Relaxed structures: SrNiGe2

Films of SrNiGe2 with (100) faces were cut to different thicknesses. Each has the bulk's composition, and bare surfaces. Indices refer to the conventional cell of the ordered crystal (Cmmm). The in-plane lattice was held at the bulk's, and all atoms relaxed.

SrNiGe2 (Cmmm), relaxed in r2SCAN:
{"group": "Cmmm", "cell": {"a": 4.146, "b": 17.252, "c": 4.443}, "sites": [["Ge", "2a", 0, 0, 0], ["Ge", "2c", 0, 0.5, 0.5], ["Ge", "4j", 0, 0.2077, 0.5], ["Ni", "4j", 0, 0.0708, 0.5], ["Sr", "4i", 0, 0.3557, 0]]}

SrNiGe2 (Cmmm), relaxed in PBEsol:
{"group": "Cmmm", "cell": {"a": 4.133, "b": 17.152, "c": 4.372}, "sites": [["Ge", "2a", 0, 0, 0], ["Ge", "2c", 0, 0.5, 0.5], ["Ge", "4j", 0, 0.2077, 0.5], ["Ni", "4j", 0, 0.0713, 0.5], ["Sr", "4i", 0, 0.3558, 0]]}

The (100) surface of SrNiGe2 (Cmmm), 4.1 Å film, relaxed in r2SCAN:
16
Lattice="17.2539 0 0 0 4.4426 0 0 0 15.0664" pbc="T T F"
Sr 2.561 0 6.25
Sr 14.693 0 6.25
Ge 0 2.221 6.204
Ge 8.627 0 6.705
Ge 5.147 2.221 6.698
Ge 12.107 2.221 6.698
Ni 7.414 2.221 6.917
Ni 9.84 2.221 6.917
Ni 1.213 2.221 8.149
Ni 16.041 2.221 8.149
Ge 0 0 8.361
Ge 3.48 2.221 8.368
Ge 13.774 2.221 8.368
Sr 6.066 0 8.817
Sr 11.188 0 8.817
Ge 8.627 2.221 8.863

The (100) surface of SrNiGe2 (Cmmm), 4.1 Å film, relaxed in PBEsol:
16
Lattice="17.1519 0 0 0 4.3723 0 0 0 15.0664" pbc="T T F"
Ge 0 2.186 6.192
Sr 2.539 0 6.263
Sr 14.613 0 6.263
Ge 8.576 0 6.699
Ge 5.125 2.186 6.69
Ge 12.027 2.186 6.69
Ni 7.372 2.186 6.912
Ni 9.78 2.186 6.912
Ni 1.204 2.186 8.154
Ni 15.947 2.186 8.154
Ge 0 0 8.368
Ge 3.451 2.186 8.376
Ge 13.701 2.186 8.376
Sr 6.037 0 8.803
Sr 11.115 0 8.803
Ge 8.576 2.186 8.875

The (100) surface of SrNiGe2 (Cmmm), 6.2 Å film, relaxed in r2SCAN:
24
Lattice="17.2539 0 0 0 4.4426 0 0 0 17.1328" pbc="T T F"
Ge 8.627 0 6.245
Sr 2.579 0 6.388
Sr 14.675 0 6.388
Ge 5.08 2.221 6.455
Ge 12.174 2.221 6.455
Ge 0 2.221 6.585
Ni 7.433 2.221 6.579
Ni 9.821 2.221 6.579
Ge 0 0 8.566
Sr 6.173 0 8.566
Sr 11.081 0 8.566
Ni 1.279 2.221 8.566
Ge 3.689 2.221 8.566
Ge 8.627 2.221 8.566
Ge 13.565 2.221 8.566
Ni 15.975 2.221 8.566
Ge 0 2.221 10.548
Ni 7.433 2.221 10.554
Ni 9.821 2.221 10.554
Sr 2.579 0 10.745
Sr 14.675 0 10.745
Ge 5.08 2.221 10.678
Ge 12.174 2.221 10.678
Ge 8.627 0 10.887

The (100) surface of SrNiGe2 (Cmmm), 6.2 Å film, relaxed in PBEsol:
24
Lattice="17.1519 0 0 0 4.3723 0 0 0 17.1328" pbc="T T F"
Ge 8.576 0 6.268
Sr 2.554 0 6.413
Sr 14.598 0 6.413
Ge 5.057 2.186 6.46
Ge 12.095 2.186 6.46
Ge 0 2.186 6.576
Ni 7.384 2.186 6.573
Ni 9.768 2.186 6.573
Ge 0 0 8.566
Sr 6.138 0 8.566
Sr 11.014 0 8.566
Ni 1.275 2.186 8.566
Ge 3.656 2.186 8.566
Ge 8.576 2.186 8.566
Ge 13.496 2.186 8.566
Ni 15.877 2.186 8.566
Ge 0 2.186 10.557
Ni 7.384 2.186 10.56
Ni 9.768 2.186 10.56
Sr 2.554 0 10.72
Sr 14.598 0 10.72
Ge 5.057 2.186 10.673
Ge 12.095 2.186 10.673
Ge 8.576 0 10.865

The (100) surface of SrNiGe2 (Cmmm), 8.3 Å film, relaxed in r2SCAN:
32
Lattice="17.2539 0 0 0 4.4426 0 0 0 19.1992" pbc="T T F"
Sr 2.637 0 6.212
Sr 14.617 0 6.212
Ge 0 2.221 6.334
Ge 8.627 0 6.421
Ge 5.136 2.221 6.474
Ge 12.118 2.221 6.474
Ni 7.445 2.221 6.781
Ni 9.809 2.221 6.781
Ge 0 0 8.086
Ni 1.253 2.221 8.404
Ge 3.651 2.221 8.426
Ge 13.603 2.221 8.426
Ni 16.001 2.221 8.404
Sr 6.149 0 8.711
Sr 11.105 0 8.711
Ge 8.627 2.221 8.796
Ge 0 2.221 10.403
Sr 2.478 0 10.488
Sr 14.776 0 10.488
Ge 4.976 2.221 10.774
Ni 7.374 2.221 10.796
Ni 9.88 2.221 10.796
Ge 12.278 2.221 10.774
Ge 8.627 0 11.113
Ni 1.182 2.221 12.418
Ni 16.071 2.221 12.418
Ge 3.491 2.221 12.725
Ge 13.763 2.221 12.725
Ge 0 0 12.779
Ge 8.627 2.221 12.865
Sr 5.99 0 12.988
Sr 11.264 0 12.988

The (100) surface of SrNiGe2 (Cmmm), 8.3 Å film, relaxed in PBEsol:
32
Lattice="17.1519 0 0 0 4.3723 0 0 0 19.1992" pbc="T T F"
Sr 2.606 0 6.258
Sr 14.546 0 6.258
Ge 0 2.186 6.349
Ge 8.576 0 6.437
Ge 5.101 2.186 6.466
Ge 12.051 2.186 6.466
Ni 7.392 2.186 6.763
Ni 9.76 2.186 6.763
Ge 0 0 8.132
Ni 1.252 2.186 8.421
Ni 15.9 2.186 8.421
Ge 3.625 2.186 8.45
Ge 13.527 2.186 8.45
Sr 6.115 0 8.694
Sr 11.037 0 8.694
Ge 8.576 2.186 8.779
Ge 0 2.186 10.42
Sr 2.461 0 10.505
Sr 14.691 0 10.505
Ge 4.951 2.186 10.749
Ge 12.201 2.186 10.749
Ni 7.324 2.186 10.778
Ni 9.828 2.186 10.778
Ge 8.576 0 11.067
Ni 1.184 2.186 12.436
Ni 15.968 2.186 12.436
Ge 3.475 2.186 12.734
Ge 13.677 2.186 12.734
Ge 0 0 12.763
Ge 8.576 2.186 12.85
Sr 5.97 0 12.942
Sr 11.182 0 12.942

The (100) surface of SrNiGe2 (Cmmm), 10.3 Å film, relaxed in r2SCAN:
40
Lattice="17.2539 0 0 0 4.4426 0 0 0 21.2657" pbc="T T F"
Sr 2.562 0 6.303
Ge 8.627 0 6.273
Sr 14.692 0 6.303
Ge 5.048 2.221 6.443
Ge 12.206 2.221 6.443
Ge 0 2.221 6.544
Ni 7.409 2.221 6.612
Ni 9.845 2.221 6.612
Ge 0 0 8.327
Sr 6.133 0 8.543
Sr 11.121 0 8.543
Ge 3.642 2.221 8.494
Ge 13.612 2.221 8.494
Ni 1.25 2.221 8.603
Ge 8.627 2.221 8.553
Ni 16.004 2.221 8.603
Sr 2.506 0 10.633
Ge 8.627 0 10.633
Sr 14.748 0 10.633
Ge 0 2.221 10.633
Ge 5.019 2.221 10.633
Ni 7.414 2.221 10.633
Ni 9.84 2.221 10.633
Ge 12.235 2.221 10.633
Sr 6.133 0 12.723
Sr 11.121 0 12.723
Ni 1.25 2.221 12.662
Ge 8.627 2.221 12.713
Ni 16.004 2.221 12.662
Ge 3.642 2.221 12.772
Ge 13.612 2.221 12.772
Ge 0 0 12.938
Ge 0 2.221 14.722
Ni 7.409 2.221 14.654
Ni 9.845 2.221 14.654
Ge 5.048 2.221 14.823
Ge 12.206 2.221 14.823
Sr 2.562 0 14.963
Ge 8.627 0 14.992
Sr 14.692 0 14.963

The (100) surface of SrNiGe2 (Cmmm), 10.3 Å film, relaxed in PBEsol:
40
Lattice="17.1519 0 0 0 4.3723 0 0 0 21.2657" pbc="T T F"
Sr 2.531 0 6.331
Ge 8.576 0 6.294
Sr 14.621 0 6.331
Ge 5.027 2.186 6.437
Ge 12.125 2.186 6.437
Ge 0 2.186 6.53
Ni 7.363 2.186 6.615
Ni 9.789 2.186 6.615
Ge 0 0 8.365
Sr 6.098 0 8.549
Sr 11.054 0 8.549
Ge 3.609 2.186 8.496
Ge 13.543 2.186 8.496
Ni 1.246 2.186 8.594
Ge 8.576 2.186 8.572
Ni 15.906 2.186 8.594
Sr 2.481 0 10.633
Ge 8.576 0 10.633
Sr 14.67 0 10.633
Ge 0 2.186 10.633
Ge 4.986 2.186 10.633
Ni 7.353 2.186 10.633
Ni 9.799 2.186 10.633
Ge 12.166 2.186 10.633
Sr 6.098 0 12.716
Sr 11.054 0 12.716
Ni 1.246 2.186 12.672
Ge 8.576 2.186 12.694
Ni 15.906 2.186 12.672
Ge 3.609 2.186 12.769
Ge 13.543 2.186 12.769
Ge 0 0 12.901
Ge 0 2.186 14.736
Ni 7.363 2.186 14.65
Ni 9.789 2.186 14.65
Ge 5.027 2.186 14.828
Ge 12.125 2.186 14.828
Sr 2.531 0 14.935
Sr 14.621 0 14.935
Ge 8.576 0 14.971
